Relaxed structures: Li2La2Ti3O10

Hydrostatic pressure was applied to Li2La2Ti3O10. The atoms and the lattice relaxed at each pressure.

Li2La2Ti3O10 (I4/mmm), at 4 GPa, relaxed in PBEsol (VASP):
{"group": "I4/mmm", "cell": {"a": 3.823, "c": 25.554}, "sites": [["La", "4e", 0, 0, 0.4176], ["Li", "4d", 0, 0.5, 0.25], ["O", "4c", 0, 0.5, 0], ["O", "4e", 0, 0, 0.0746], ["O", "4e", 0, 0, 0.2294], ["O", "8g", 0, 0.5, 0.1454], ["Ti", "2a", 0, 0, 0], ["Ti", "4e", 0, 0, 0.1605]]}

Li2La2Ti3O10 (I4/mmm), at 8 GPa, relaxed in PBEsol (VASP):
{"group": "I4/mmm", "cell": {"a": 3.815, "c": 24.821}, "sites": [["La", "4e", 0, 0, 0.4161], ["Li", "4d", 0, 0.5, 0.25], ["O", "4c", 0, 0.5, 0], ["O", "4e", 0, 0, 0.0762], ["O", "4e", 0, 0, 0.2337], ["O", "8g", 0, 0.5, 0.1483], ["Ti", "2a", 0, 0, 0], ["Ti", "4e", 0, 0, 0.1632]]}

Li2La2Ti3O10 (I4/mmm), at 12 GPa, relaxed in PBEsol (VASP):
{"group": "I4/mmm", "cell": {"a": 3.808, "c": 24.171}, "sites": [["La", "4e", 0, 0, 0.4147], ["Li", "4d", 0, 0.5, 0.25], ["O", "4c", 0, 0.5, 0], ["O", "4e", 0, 0, 0.0777], ["O", "4e", 0, 0, 0.2378], ["O", "8g", 0, 0.5, 0.1511], ["Ti", "2a", 0, 0, 0], ["Ti", "4e", 0, 0, 0.1658]]}
